Relaxed structures from a DFT study of interstitial Co in Si2ON2 (Cmc21)

They can include metastable forms and reference structures, such as a clean host or a free molecule. Learned potentials proposed many of the starting structures, and made any amorphous part.

A periodic cell (CoN32O16Si32, charge -5, atomic moments summing to 1.5 μB), relaxed in r2SCAN:
81
Lattice="8.8846 -5.5009 0 -8.8846 -5.5009 0 0 -5.5009 -9.712" pbc="T T T"
Si 7.262 -10.172 -9.706
Si -1.222 -10.041 -9.689
Si -2.797 -7.495 -9.708
Si -2.936 -12.904 -9.627
O -0.019 -15.415 -9.55
O -4.552 -12.722 -9.541
O 4.501 -12.75 -9.511
Co -0.152 -11.854 -9.181
N 2.484 -14.458 -9.015
N -6.973 -11.712 -8.998
N 6.925 -11.689 -8.958
N 2.142 -11.63 -8.964
N 2.428 -9.005 -8.976
N -2.54 -14.461 -8.934
N -2.373 -8.932 -8.917
N -2.289 -11.608 -8.782
Si 1.185 -11.864 -7.339
Si -1.324 -11.834 -7.251
Si 2.845 -9.173 -7.341
Si -6.052 -9.058 -7.335
Si -2.854 -9.129 -7.3
Si 6.041 -9.07 -7.257
Si -1.601 -6.357 -7.276
Si 1.57 -6.375 -7.324
O -4.468 -9.384 -7.117
O -0.006 -6.688 -7.067
O 4.444 -9.405 -7.035
N 2.356 -13.105 -6.586
N -6.918 -10.365 -6.59
N 1.895 -10.35 -6.56
N 6.976 -10.323 -6.567
N -2.53 -7.598 -6.55
N 2.505 -7.615 -6.582
N -2.405 -13.104 -6.51
N -1.954 -10.316 -6.481
O -0.031 -12.008 -6.094
Si 1.514 -10.221 -4.909
Si -6.094 -7.454 -4.944
Si 2.932 -7.494 -4.924
Si 6.117 -7.472 -4.866
Si -2.888 -7.397 -4.854
Si 1.604 -4.728 -4.91
Si -1.578 -10.17 -4.837
Si -1.578 -4.783 -4.845
O -4.515 -7.209 -4.726
O 4.509 -7.248 -4.679
O 0.032 -4.49 -4.682
O -0.012 -9.792 -4.502
N -2.091 -6.164 -4.169
N 2.137 -6.186 -4.169
N -2.011 -11.66 -4.058
N 1.963 -11.693 -4.108
N -6.437 -8.951 -4.138
N 2.507 -8.981 -4.146
N -2.521 -8.931 -4.084
N 6.522 -8.939 -4.079
O 0.087 -6.829 -2.724
Si 2.935 -9.114 -2.479
Si 1.637 -6.38 -2.518
Si -7.321 -6.336 -2.462
Si 2.812 -3.617 -2.458
Si -2.873 -9.007 -2.41
Si 7.264 -6.328 -2.415
Si -2.747 -3.697 -2.421
O 4.51 -9.457 -2.267
O -0.022 -12.046 -2.226
O -4.472 -9.334 -2.214
N -2.03 -10.331 -1.654
N 1.993 -10.342 -1.702
N -6.471 -7.612 -1.708
N 2.573 -7.604 -1.724
N 6.426 -7.624 -1.675
N 1.915 -4.878 -1.741
N -2.456 -7.586 -1.569
Si -1.07 -6.461 -1.603
N -1.836 -4.857 -1.617
O 0.069 -3.457 -0.277
Si 2.892 -7.408 -0.022
Si -7.317 -4.692 -0.041
Si 1.262 -4.679 -0.039
Si 2.763 -2.023 -0.026

A periodic cell (CoN32O16Si32, charge -4, atomic moments summing to 0.7 μB), relaxed in r2SCAN:
81
Lattice="8.8846 -5.5009 0 -8.8846 -5.5009 0 0 -5.5009 -9.712" pbc="T T T"
Si 7.268 -10.207 -9.698
Si -2.852 -7.482 -9.698
Si -2.912 -12.978 -9.619
O -0.022 -15.398 -9.508
O -4.514 -12.691 -9.5
O 4.445 -12.679 -9.456
Co -0.144 -11.735 -9.212
N 2.478 -14.476 -9.02
N -6.966 -11.727 -9
N 1.925 -11.721 -9.006
N 6.931 -11.719 -8.952
N 2.467 -9.026 -8.987
N 6.319 -9.027 -8.923
N -2.396 -8.944 -8.933
N -2.098 -11.778 -8.786
Si 1.205 -11.824 -7.319
Si 2.846 -9.167 -7.333
Si -6.045 -9.06 -7.339
Si -2.846 -9.125 -7.296
Si -1.588 -6.364 -7.269
Si 1.576 -6.369 -7.323
Si -1.369 -11.84 -7.214
Si 6.023 -9.102 -7.239
O -4.46 -9.378 -7.124
O 0.005 -6.686 -7.062
O 4.43 -9.433 -7.006
N 2.366 -13.087 -6.61
N -6.92 -10.356 -6.59
N 1.89 -10.346 -6.554
N 2.509 -7.614 -6.586
N -2.437 -13.121 -6.506
N -1.973 -10.334 -6.476
N 6.972 -10.341 -6.544
N -2.504 -7.608 -6.539
O -0.04 -12.137 -6.18
Si -6.079 -7.446 -4.955
Si 1.527 -10.211 -4.895
Si 2.922 -7.486 -4.923
Si 6.094 -7.477 -4.859
Si 1.601 -4.716 -4.908
Si -1.597 -10.174 -4.828
Si -2.873 -7.393 -4.844
Si -1.576 -4.783 -4.822
O -4.502 -7.192 -4.742
O 4.494 -7.239 -4.662
O 0.031 -4.464 -4.668
O -0.018 -9.841 -4.54
N 2.128 -6.179 -4.173
N -2.015 -11.669 -4.062
N 1.961 -11.695 -4.118
N 2.491 -8.97 -4.142
N -6.414 -8.945 -4.149
N -2.505 -8.925 -4.077
N 6.496 -8.942 -4.076
N -2.073 -6.171 -4.129
O 0.093 -6.819 -2.702
Si 2.908 -9.12 -2.476
Si -7.327 -6.351 -2.468
Si 1.645 -6.365 -2.523
Si 2.848 -3.603 -2.469
Si -2.837 -9.011 -2.403
Si 7.26 -6.34 -2.416
Si -2.794 -3.674 -2.426
O 4.479 -9.471 -2.257
O -0.027 -12.093 -2.241
O -4.44 -9.312 -2.203
N -2.003 -10.34 -1.651
N 1.956 -10.345 -1.708
N -6.433 -7.599 -1.71
N 2.558 -7.606 -1.725
N 6.371 -7.607 -1.668
N 1.947 -4.865 -1.741
Si -1.091 -6.39 -1.628
N -1.853 -4.805 -1.614
N -2.398 -7.601 -1.542
O 0.116 -3.337 -0.354
Si 1.263 -4.606 -0.086
Si 2.853 -7.437 -0.03
Si -7.327 -4.713 -0.041
Si -1.151 -4.403 -0.043
Si 2.801 -2.018 -0.026

A periodic cell (CoN32O16Si32, charge -4, atomic moments summing to 2.1 μB), relaxed in r2SCAN:
81
Lattice="8.8846 -5.5009 0 -8.8846 -5.5009 0 0 -5.5009 -9.712" pbc="T T T"
Si -5.668 -12.906 -9.692
Si -3.203 -12.906 -9.693
Si 2.854 -12.913 -9.699
Si -7.227 -10.245 -9.692
Si -1.647 -10.244 -9.694
Si 1.557 -10.122 -9.674
Si 7.338 -10.123 -9.674
Si -2.845 -7.412 -9.699
O 0.075 -15.483 -9.506
O 4.447 -12.671 -9.5
O -0.065 -9.977 -9.513
Co 4.449 -9.229 -9.108
N 1.946 -11.677 -8.955
N 6.947 -11.677 -8.955
N 2.492 -14.425 -8.947
N -2.233 -14.323 -8.873
N -6.815 -11.703 -8.928
N -2.055 -11.702 -8.929
N -2.482 -8.925 -8.947
N 2.245 -8.824 -8.871
Si -1.6 -11.878 -7.304
Si 1.597 -11.776 -7.279
Si -6.025 -9.086 -7.28
Si -2.851 -9.086 -7.281
Si 3.198 -9.056 -7.258
Si 5.699 -9.056 -7.258
Si 1.61 -6.378 -7.305
Si -1.586 -6.277 -7.279
O 0.001 -6.596 -7.053
O 0.009 -12.093 -7.05
O -4.438 -9.374 -7.03
N -2.503 -13.062 -6.487
N 2.473 -13.079 -6.529
N -6.93 -10.332 -6.528
N -1.946 -10.331 -6.527
N 2.064 -10.32 -6.524
N 6.833 -10.32 -6.525
N -2.463 -7.578 -6.528
N 2.514 -7.56 -6.487
O 4.448 -9.223 -6.049
Si -1.534 -10.196 -4.867
Si 1.651 -10.171 -4.884
Si -6.03 -7.449 -4.856
Si -2.844 -7.449 -4.856
Si -1.64 -4.671 -4.885
Si 1.545 -4.695 -4.867
Si 2.909 -7.429 -4.848
Si 5.986 -7.429 -4.848
O 0.053 -9.909 -4.67
O -0.041 -4.408 -4.668
O -4.437 -7.212 -4.639
O 4.448 -7.009 -4.466
N -1.93 -11.684 -4.085
N 2.009 -11.671 -4.089
N -6.485 -8.925 -4.099
N -2.389 -8.925 -4.099
N 2.456 -8.901 -4.053
N 6.439 -8.902 -4.054
N -1.998 -6.17 -4.09
N 1.941 -6.182 -4.085
O -4.437 -9.53 -2.522
Si -2.868 -9.092 -2.423
Si 2.858 -9.057 -2.41
Si -7.23 -6.354 -2.406
Si -1.644 -6.353 -2.406
Si 1.54 -6.31 -2.418
Si 7.355 -6.311 -2.417
Si -2.849 -3.556 -2.411
Si 2.879 -3.59 -2.423
O 0.052 -12.14 -2.211
O 4.447 -9.288 -2.201
O -0.042 -6.639 -2.213
N -1.913 -10.314 -1.66
N 2.002 -10.333 -1.665
N -6.324 -7.593 -1.681
N -2.55 -7.593 -1.682
N -1.993 -4.833 -1.665
N 1.924 -4.812 -1.66
N 2.449 -7.559 -1.649
N 6.444 -7.56 -1.65
O -4.435 -6.249 -0.27

A periodic cell (CoN32O16Si32, charge +2, atomic moments summing to 2.9 μB), relaxed in r2SCAN:
81
Lattice="8.8846 -5.5009 0 -8.8846 -5.5009 0 0 -5.5009 -9.712" pbc="T T T"
Si -2.884 -12.919 -9.694
Si 2.866 -12.909 -9.695
Si -7.279 -10.171 -9.686
Si -1.575 -10.181 -9.7
Si 1.552 -10.17 -9.699
Si 7.246 -10.184 -9.682
O -0.02 -15.236 -9.638
O -4.454 -12.573 -9.51
O 4.437 -12.581 -9.485
O -0.013 -9.839 -9.446
N -2.541 -14.444 -8.952
N 2.501 -14.43 -8.952
N -6.97 -11.678 -8.969
N -1.941 -11.695 -8.953
N 1.924 -11.684 -8.954
N 6.949 -11.693 -8.968
N -2.518 -8.946 -8.964
N 2.493 -8.93 -8.965
Si -1.574 -11.843 -7.273
Si 1.55 -11.831 -7.276
Si -6.007 -9.076 -7.267
Si -2.874 -9.089 -7.283
Si 2.843 -9.079 -7.283
Si 5.975 -9.086 -7.266
Si -1.585 -6.334 -7.274
Si 1.559 -6.323 -7.277
O -0.011 -12.197 -7.025
O -4.442 -9.429 -7.028
O 4.408 -9.428 -7.02
O -0.012 -6.654 -7.048
N -2.53 -13.07 -6.533
N 2.507 -13.056 -6.534
N -6.964 -10.306 -6.537
N -1.911 -10.311 -6.528
N 1.874 -10.298 -6.528
N 6.93 -10.318 -6.536
N -2.522 -7.569 -6.538
N 2.499 -7.556 -6.542
Si -1.583 -10.166 -4.853
Si 1.553 -10.153 -4.851
Si -6.027 -7.411 -4.86
Si -2.903 -7.413 -4.873
Si 2.877 -7.404 -4.876
Si 6 -7.423 -4.86
Si -1.585 -4.669 -4.864
Si 1.555 -4.658 -4.863
O -4.462 -7.081 -4.585
O 4.438 -7.083 -4.587
O -0.016 -4.362 -4.591
O -0.019 -9.79 -4.449
N -1.945 -11.682 -4.109
N 1.92 -11.67 -4.109
N -6.406 -8.919 -4.102
N -2.536 -8.929 -4.111
N 2.501 -8.916 -4.109
N 6.373 -8.933 -4.102
N -1.964 -6.184 -4.11
N 1.947 -6.171 -4.113
Si -2.94 -9.076 -2.458
Si 2.909 -9.063 -2.456
Si 7.307 -6.361 -2.452
Si -7.339 -6.345 -2.452
Si -1.599 -6.328 -2.454
Si 1.587 -6.32 -2.456
Si -2.864 -3.587 -2.432
Si 2.829 -3.574 -2.433
O -0.005 -6.861 -2.254
O -0.015 -12.161 -2.164
O -4.479 -9.426 -2.144
O 4.445 -9.443 -2.147
Co -0.043 -8.953 -1.876
N -1.853 -10.256 -1.721
N 1.812 -10.237 -1.724
N -2.438 -7.616 -1.657
N 2.45 -7.589 -1.662
N 6.364 -7.562 -1.678
N -6.395 -7.548 -1.68
N -1.909 -4.83 -1.681
N 1.88 -4.818 -1.68
Si -2.881 -1.939 0.001
Si 2.857 -1.925 -0.004

A periodic cell (CoN32O16Si32, charge +2, atomic moments summing to 2.9 μB), relaxed in r2SCAN:
81
Lattice="8.8846 -5.5009 0 -8.8846 -5.5009 0 0 -5.5009 -9.712" pbc="T T T"
Si 2.854 -12.961 -9.704
Si -2.934 -12.915 -9.692
Si -1.595 -10.166 -9.702
Si 7.294 -10.161 -9.703
O -0.024 -15.327 -9.458
O 4.416 -12.598 -9.459
O -0.019 -9.865 -9.479
O -4.502 -12.589 -9.446
N 2.494 -14.483 -8.97
N -2.538 -14.429 -8.962
N -1.983 -11.679 -8.964
N 1.896 -11.732 -8.975
N 6.939 -11.685 -8.956
N 2.492 -8.98 -8.979
N -2.524 -8.927 -8.965
N 1.847 -6.239 -8.966
Si 1.537 -11.876 -7.3
Si -1.604 -11.836 -7.293
Si -6.044 -9.126 -7.295
Si -2.919 -9.091 -7.305
Si 2.86 -9.127 -7.311
Si 5.983 -9.079 -7.291
Si 1.525 -6.381 -7.289
Si -1.61 -6.335 -7.284
O -0.038 -12.162 -7.027
O -4.474 -9.446 -7.022
O 4.424 -9.429 -7.021
O -0.049 -6.729 -6.896
N -2.54 -13.066 -6.531
N 2.458 -13.117 -6.539
N -6.983 -10.369 -6.544
N 1.939 -10.367 -6.549
N -1.972 -10.314 -6.539
N 6.925 -10.318 -6.54
N -2.567 -7.569 -6.541
N 2.466 -7.621 -6.544
Si -1.596 -10.182 -4.886
Si 1.592 -10.216 -4.89
Si -6.08 -7.471 -4.869
Si 2.878 -7.471 -4.891
Si -2.959 -7.418 -4.889
Si 5.987 -7.408 -4.863
Si 1.519 -4.695 -4.887
Si -1.601 -4.633 -4.881
O 0.001 -9.681 -4.685
O -4.504 -7.13 -4.563
O 4.41 -7.058 -4.588
O -0.035 -4.351 -4.598
Co -0.146 -7.594 -4.285
N 1.769 -6.307 -4.159
N -1.948 -11.664 -4.106
N 1.866 -11.723 -4.118
N -6.418 -8.996 -4.119
N 2.473 -8.961 -4.103
N -2.381 -8.855 -4.08
N 6.343 -8.932 -4.107
N -1.891 -6.23 -4.146
Si -2.886 -9.078 -2.414
Si 2.856 -9.128 -2.418
Si -7.35 -6.365 -2.426
Si 1.577 -6.367 -2.411
Si -1.668 -6.312 -2.395
Si 7.288 -6.321 -2.417
Si -2.897 -3.558 -2.427
Si 2.844 -3.609 -2.446
O -4.457 -9.442 -2.275
O -0.054 -6.785 -2.349
O -0.036 -12.178 -2.178
O 4.429 -9.44 -2.188
N 1.914 -10.356 -1.678
N -1.951 -10.303 -1.671
N -6.414 -7.608 -1.688
N -2.573 -7.551 -1.666
N 2.475 -7.61 -1.677
N 6.342 -7.552 -1.68
N 1.908 -4.861 -1.692
N -1.943 -4.801 -1.684
Si -7.351 -4.704 0
Si 1.548 -4.71 -0.001
Si 2.822 -1.953 -0.006
Si -2.897 -1.912 0

A periodic cell (CoN32O16Si32, charge +1, atomic moments summing to 1.9 μB), relaxed in r2SCAN:
81
Lattice="8.8846 -5.5009 0 -8.8846 -5.5009 0 0 -5.5009 -9.712" pbc="T T T"
Co 0 -12.717 -9.686
O 0 -15.235 -9.513
O 0 -9.722 -9.458
O -4.445 -12.538 -9.448
O 4.445 -12.538 -9.449
N -2.507 -14.425 -8.971
N 2.507 -14.424 -8.97
N -6.972 -11.679 -8.97
N -1.829 -11.718 -9.002
N 1.83 -11.719 -9.002
N 6.972 -11.68 -8.97
N -2.532 -8.938 -8.973
N 2.531 -8.937 -8.974
Si -1.573 -11.83 -7.266
Si 1.573 -11.828 -7.267
Si -6.007 -9.077 -7.289
Si -2.874 -9.07 -7.292
Si 2.873 -9.07 -7.293
Si 6.006 -9.079 -7.29
Si -1.567 -6.321 -7.287
Si 1.567 -6.321 -7.287
O 0 -12.2 -7.037
O -4.44 -9.41 -7.04
O 4.439 -9.411 -7.04
O 0 -6.646 -7.028
N -2.52 -13.06 -6.545
N 2.52 -13.058 -6.545
N -6.944 -10.308 -6.54
N -1.936 -10.314 -6.549
N 1.935 -10.313 -6.549
N 6.943 -10.31 -6.54
N -2.499 -7.562 -6.543
N 2.499 -7.562 -6.543
Si -1.572 -10.168 -4.866
Si 1.572 -10.167 -4.865
Si -6 -7.412 -4.862
Si -2.863 -7.416 -4.867
Si 2.864 -7.415 -4.868
Si 6.001 -7.413 -4.862
Si -1.567 -4.657 -4.867
Si 1.568 -4.657 -4.867
O 0 -9.842 -4.625
O -4.431 -7.079 -4.612
O 4.432 -7.079 -4.612
O 0 -4.319 -4.616
N -1.946 -11.679 -4.115
N 1.947 -11.678 -4.115
N -6.38 -8.925 -4.115
N -2.502 -8.93 -4.116
N 2.502 -8.928 -4.116
N 6.379 -8.926 -4.114
N -1.918 -6.18 -4.114
N 1.919 -6.18 -4.114
Si -2.883 -9.085 -2.449
Si 2.883 -9.084 -2.448
Si -7.312 -6.325 -2.442
Si -1.585 -6.327 -2.442
Si 1.584 -6.325 -2.442
Si 7.313 -6.326 -2.442
Si -2.867 -3.571 -2.441
Si 2.867 -3.57 -2.441
O 0 -12.146 -2.191
O -4.451 -9.412 -2.185
O 4.45 -9.411 -2.185
O 0 -6.712 -2.111
N -1.95 -10.315 -1.687
N 1.949 -10.315 -1.688
N -6.381 -7.562 -1.681
N -2.513 -7.568 -1.685
N 2.513 -7.566 -1.686
N 6.382 -7.563 -1.681
N -1.923 -4.812 -1.69
N 1.921 -4.81 -1.689
Si -2.897 -7.42 -0.017
Si 2.897 -7.42 -0.018
Si -7.303 -4.667 -0.02
Si 7.304 -4.668 -0.02
Si -1.554 -4.632 -0.021
Si 1.553 -4.632 -0.02
Si -2.868 -1.908 -0.009
Si 2.868 -1.907 -0.009

A periodic cell (CoN32O16Si32, charge +1, atomic moments summing to 2 μB), relaxed in r2SCAN:
81
Lattice="8.8846 -5.5009 0 -8.8846 -5.5009 0 0 -5.5009 -9.712" pbc="T T T"
Co -0.004 -6.782 -9.616
O -4.417 -12.569 -9.456
O 4.409 -12.572 -9.453
O -0.002 -9.742 -9.494
O -0.004 -15.454 -9.443
N -2.495 -14.424 -8.961
N 2.487 -14.425 -8.961
N -6.946 -11.713 -8.984
N -1.905 -11.677 -8.967
N 1.9 -11.675 -8.97
N 6.937 -11.714 -8.982
N -2.527 -8.939 -8.965
N 2.523 -8.937 -8.966
Si -1.568 -11.821 -7.284
Si 1.561 -11.821 -7.286
Si -6.026 -9.068 -7.283
Si -2.889 -9.087 -7.286
Si 2.882 -9.085 -7.286
Si 6.02 -9.07 -7.283
Si -1.605 -6.333 -7.268
Si 1.597 -6.332 -7.27
O -0.004 -6.679 -7.154
O -0.003 -12.147 -7.016
O -4.46 -9.409 -7.041
O 4.453 -9.409 -7.043
N -2.497 -13.064 -6.537
N 2.491 -13.061 -6.538
N -6.956 -10.318 -6.541
N -1.952 -10.315 -6.533
N 1.944 -10.313 -6.536
N 6.948 -10.319 -6.539
N -2.515 -7.572 -6.531
N 2.51 -7.569 -6.534
Si -1.571 -10.162 -4.862
Si 1.565 -10.161 -4.864
Si -6.027 -7.417 -4.863
Si -2.888 -7.419 -4.854
Si 2.883 -7.419 -4.856
Si 6.021 -7.418 -4.861
Si -1.575 -4.671 -4.857
Si 1.568 -4.669 -4.859
O -0.003 -9.819 -4.618
O -4.457 -7.082 -4.609
O 4.452 -7.083 -4.609
O -0.003 -4.347 -4.617
N -1.917 -11.685 -4.107
N 1.91 -11.685 -4.109
N -6.386 -8.932 -4.114
N -2.511 -8.932 -4.109
N 2.506 -8.931 -4.111
N 6.381 -8.933 -4.113
N -1.947 -6.183 -4.111
N 1.943 -6.181 -4.114
Si -2.88 -9.07 -2.44
Si 2.872 -9.069 -2.442
Si -7.299 -6.33 -2.434
Si -1.572 -6.325 -2.438
Si 1.567 -6.324 -2.441
Si 7.292 -6.333 -2.432
Si -2.882 -3.587 -2.445
Si 2.874 -3.585 -2.446
O -4.444 -9.415 -2.181
O 4.435 -9.416 -2.182
O -0.002 -6.65 -2.187
O -0.003 -1.188 -2.084
N -1.946 -10.314 -1.688
N 1.935 -10.312 -1.69
N -6.36 -7.566 -1.689
N -2.495 -7.567 -1.681
N 2.493 -7.564 -1.683
N 6.352 -7.568 -1.687
N -1.945 -4.814 -1.682
N 1.938 -4.813 -1.684
Si -2.846 -7.405 -0.009
Si 2.839 -7.406 -0.009
Si -7.283 -4.656 -0.022
Si -1.572 -4.659 -0.012
Si 1.566 -4.656 -0.014
Si 7.275 -4.657 -0.02
Si -2.928 -1.946 -0.018
Si 2.92 -1.944 -0.021

A periodic cell (CoN32O16Si32, atomic moments summing to 1.1 μB), relaxed in r2SCAN:
81
Lattice="8.8846 -5.5009 0 -8.8846 -5.5009 0 0 -5.5009 -9.712" pbc="T T T"
Si 3.046 -12.914 -9.631
Si -3.073 -7.413 -9.632
O -0.006 -15.379 -9.478
O -4.458 -12.638 -9.477
O -0.021 -9.879 -9.467
N -2.506 -14.466 -8.975
N 2.525 -14.465 -8.981
N -6.95 -11.711 -8.976
N -1.966 -11.711 -8.978
N 1.944 -11.717 -8.983
N 6.914 -11.716 -8.985
N -2.552 -8.964 -8.985
N 2.479 -8.966 -8.974
O 4.429 -12.642 -8.702
Si -1.586 -11.857 -7.308
Si 1.563 -11.87 -7.313
Si -6.01 -9.111 -7.3
Si -2.901 -9.109 -7.303
Si 2.855 -9.116 -7.303
Si 6.002 -9.114 -7.304
Si -1.592 -6.368 -7.315
Si 1.558 -6.357 -7.306
O -0.015 -12.181 -7.071
O 4.429 -9.424 -7.05
O -0.014 -6.678 -7.07
O -4.455 -9.467 -6.988
N -1.958 -10.351 -6.552
N -2.511 -13.102 -6.548
N 2.454 -13.118 -6.533
N -6.951 -10.354 -6.549
N 1.934 -10.359 -6.547
N 6.923 -10.358 -6.549
N -2.483 -7.616 -6.534
N 2.482 -7.603 -6.546
Si -1.591 -10.2 -4.882
Si 1.55 -10.217 -4.882
Si -6.03 -7.458 -4.877
Si -2.882 -7.456 -4.878
Si 2.847 -7.457 -4.877
Si 6.012 -7.456 -4.878
Si -1.577 -4.715 -4.884
Si 1.566 -4.701 -4.88
O -0.017 -9.883 -4.626
O -4.456 -7.127 -4.634
O 4.43 -7.146 -4.597
O -0.008 -4.386 -4.629
N -1.959 -11.711 -4.118
N 1.932 -11.717 -4.112
N -6.398 -8.965 -4.113
N -2.515 -8.965 -4.114
N 2.472 -8.969 -4.123
N 6.39 -8.968 -4.124
N -1.96 -6.214 -4.113
N 1.934 -6.212 -4.115
Si 2.821 -9.131 -2.455
Si -2.842 -3.629 -2.457
Si -2.885 -9.111 -2.445
Si -7.325 -6.369 -2.443
Si -1.586 -6.371 -2.443
Si 1.543 -6.345 -2.443
Si 7.313 -6.342 -2.445
Si 2.853 -3.611 -2.442
O -0.012 -12.206 -2.193
O -4.458 -9.473 -2.193
O 4.432 -9.403 -2.215
O -0.016 -6.718 -2.196
Co 4.432 -7.143 -1.789
N 1.92 -10.354 -1.685
N -1.945 -10.34 -1.692
N -6.389 -7.599 -1.689
N -2.53 -7.597 -1.691
N 2.512 -7.579 -1.69
N 6.352 -7.58 -1.692
N -1.937 -4.851 -1.688
N 1.911 -4.841 -1.69
Si -2.885 -7.455 -0.012
Si -7.312 -4.686 -0.001
Si -1.598 -4.687 -0.001
Si 1.551 -4.714 -0.007
Si 7.305 -4.713 -0.01
Si 2.854 -1.955 -0.011

A periodic cell (CoN32O16Si32, charge -2, atomic moments summing to 1 μB), relaxed in r2SCAN:
81
Lattice="8.8846 -5.5009 0 -8.8846 -5.5009 0 0 -5.5009 -9.712" pbc="T T T"
Si -2.888 -12.913 -9.685
Si 2.925 -12.902 -9.679
Si -1.566 -10.16 -9.682
Si 1.594 -10.153 -9.682
Si -7.36 -10.13 -9.658
Si 7.398 -10.147 -9.668
O -4.468 -12.581 -9.473
O 4.502 -12.576 -9.444
O 0.013 -9.877 -9.426
O 0.015 -15.177 -9.077
N -2.512 -14.411 -8.923
N 2.543 -14.396 -8.911
N -1.966 -11.662 -8.922
N 1.998 -11.652 -8.919
N 6.977 -11.658 -8.908
N -6.937 -11.648 -8.907
N -2.456 -8.901 -8.925
N 2.482 -8.892 -8.926
Si -1.565 -11.82 -7.253
Si 1.6 -11.815 -7.25
Si -5.976 -9.056 -7.263
Si -2.828 -9.061 -7.254
Si 2.858 -9.057 -7.255
Si 6.01 -9.063 -7.269
Si -1.555 -6.302 -7.249
Si 1.591 -6.297 -7.25
O 0.018 -12.137 -7.044
O -4.401 -9.377 -7.007
O 4.432 -9.375 -7.016
O 0.018 -6.607 -6.968
N -2.491 -13.064 -6.509
N 2.528 -13.057 -6.504
N -6.875 -10.307 -6.495
N -1.929 -10.313 -6.488
N 1.962 -10.309 -6.484
N 6.908 -10.312 -6.496
N -2.457 -7.56 -6.49
N 2.491 -7.557 -6.491
Si -1.563 -10.196 -4.79
Si 1.591 -10.195 -4.785
Si -5.993 -7.418 -4.829
Si -2.841 -7.426 -4.819
Si 2.873 -7.425 -4.82
Si 6.026 -7.422 -4.833
Si -1.568 -4.666 -4.836
Si 1.603 -4.664 -4.835
O 0.017 -4.408 -4.679
O 0.013 -9.805 -4.612
O -4.415 -7.089 -4.598
O 4.448 -7.095 -4.606
N -1.913 -11.72 -4.106
N 1.929 -11.726 -4.107
N -6.341 -8.942 -4.081
N -2.488 -8.929 -4.059
N 2.515 -8.925 -4.057
N 6.373 -8.946 -4.084
N -1.925 -6.175 -4.069
N 1.965 -6.17 -4.068
O -0.009 -2.378 -2.897
Si -7.72 -6.701 -2.554
Si 7.712 -6.664 -2.536
Si -2.847 -9.05 -2.369
Si 2.882 -9.038 -2.366
Si -1.559 -6.304 -2.394
Si 1.603 -6.298 -2.392
Si -2.843 -3.554 -2.393
Si 2.876 -3.55 -2.392
O 0.023 -6.638 -2.155
O 4.468 -9.357 -2.143
O -4.435 -9.348 -2.135
Co 0.03 -10.535 -1.919
N -6.451 -7.565 -1.656
N 6.465 -7.566 -1.65
N -2.522 -7.499 -1.65
N -1.911 -10.192 -1.592
N 1.931 -10.14 -1.573
N 2.581 -7.479 -1.65
N -1.926 -4.803 -1.641
N 1.956 -4.795 -1.64
Si -2.802 -1.877 -0.001
Si 2.829 -1.87 -0.008

A periodic cell (CoN32O16Si32, charge -4, atomic moments summing to 0.9 μB), relaxed in r2SCAN:
81
Lattice="8.8846 -5.5009 0 -8.8846 -5.5009 0 0 -5.5009 -9.712" pbc="T T T"
Si -5.662 -12.924 -9.658
Si -3.23 -12.923 -9.659
O 0.006 -15.409 -9.51
O 4.439 -12.625 -9.481
O -0.011 -9.911 -9.511
N 2.465 -14.415 -8.977
N -6.823 -11.673 -8.966
N -2.07 -11.673 -8.967
N 1.96 -11.655 -8.979
N 6.92 -11.653 -8.981
N -2.468 -8.914 -8.979
N -2.482 -14.414 -8.935
N 2.474 -8.913 -8.933
O -4.444 -12.831 -8.37
Si -1.634 -11.824 -7.332
Si 1.552 -11.79 -7.317
Si -6.037 -9.049 -7.304
Si -2.852 -9.047 -7.307
Si 2.91 -9.049 -7.302
Si 5.962 -9.045 -7.306
Si -1.561 -6.287 -7.318
Si 1.626 -6.323 -7.331
O -0.034 -12.089 -7.125
O -4.444 -9.299 -7.09
O 0.025 -6.582 -7.123
O 4.437 -9.517 -6.911
N -2.426 -7.56 -6.55
N -2.438 -13.09 -6.496
N 2.419 -13.061 -6.55
N -6.898 -10.322 -6.541
N -1.989 -10.319 -6.542
N 1.938 -10.303 -6.538
N 6.935 -10.3 -6.54
N 2.428 -7.591 -6.495
Si 1.544 -10.174 -4.873
Si -1.637 -10.142 -4.859
Si -6.017 -7.412 -4.868
Si -2.873 -7.41 -4.869
Si 2.847 -7.429 -4.859
Si 6.03 -7.428 -4.859
O -4.445 -6.967 -4.862
Si -1.551 -4.672 -4.878
Si 1.63 -4.641 -4.859
O -0.038 -9.85 -4.655
O 4.438 -7.197 -4.669
O 0.031 -4.346 -4.661
N -1.977 -11.665 -4.113
N 1.925 -11.673 -4.117
N -6.333 -8.916 -4.141
N -2.559 -8.915 -4.144
N 2.451 -8.929 -4.098
N 6.427 -8.928 -4.098
N -1.931 -6.169 -4.118
N 1.97 -6.164 -4.113
O 4.439 -4.86 -2.799
Si -3.251 -9.155 -2.461
Si 3.245 -3.656 -2.461
Si 2.848 -9.074 -2.436
Si -7.326 -6.361 -2.421
Si -1.565 -6.36 -2.422
Si 1.63 -6.254 -2.428
Si 7.247 -6.253 -2.427
Si -2.855 -3.572 -2.437
O -0.057 -12.057 -2.219
O 4.439 -9.353 -2.238
O 0.049 -6.554 -2.221
N -2.043 -10.281 -1.678
N 1.942 -10.31 -1.696
N -6.511 -7.607 -1.677
N -2.383 -7.604 -1.679
N 2.488 -7.563 -1.685
N 6.388 -7.562 -1.685
Co -4.447 -7.505 -1.696
N -1.949 -4.808 -1.697
N 2.037 -4.782 -1.677
Si 2.853 -7.407 -0.018
Si -7.29 -4.718 -0.017
Si -1.6 -4.719 -0.019
Si 1.603 -4.609 -0.042
Si 7.277 -4.608 -0.043
Si -2.859 -1.904 -0.017
